Relaxed structures: AgCuPdSn

In AgCuPdSn, every Sn atom was replaced by Al, Ge or In. Each began in the structure of AgCuPdSn, and the atoms and the lattice relaxed within its symmetry.

AgCuPdSn (F-43m), unstable to distortion according to a learned potential, relaxed in r2SCAN+rVV10 (VASP):
{"group": "F-43m", "cell": {"a": 6.354}, "sites": [["Ag", "4d", 0.25, 0.25, 0.75], ["Cu", "4a", 0, 0, 0], ["Pd", "4c", 0.25, 0.25, 0.25], ["Sn", "4b", 0, 0, 0.5]]}

AgCuPdIn (F-43m), unstable to distortion according to a learned potential, relaxed in r2SCAN+rVV10 (VASP):
{"group": "F-43m", "cell": {"a": 6.332}, "sites": [["Ag", "4d", 0.25, 0.25, 0.75], ["Cu", "4a", 0, 0, 0], ["In", "4b", 0, 0, 0.5], ["Pd", "4c", 0.25, 0.25, 0.25]]}

AgCuPdAl (F-43m), held on the lattice of AgCuPdSn, relaxed in PBEsol (VASP):
{"group": "F-43m", "cell": {"a": 6.336}, "sites": [["Ag", "4d", 0.25, 0.25, 0.75], ["Al", "4b", 0, 0, 0.5], ["Cu", "4a", 0, 0, 0], ["Pd", "4c", 0.25, 0.25, 0.25]]}
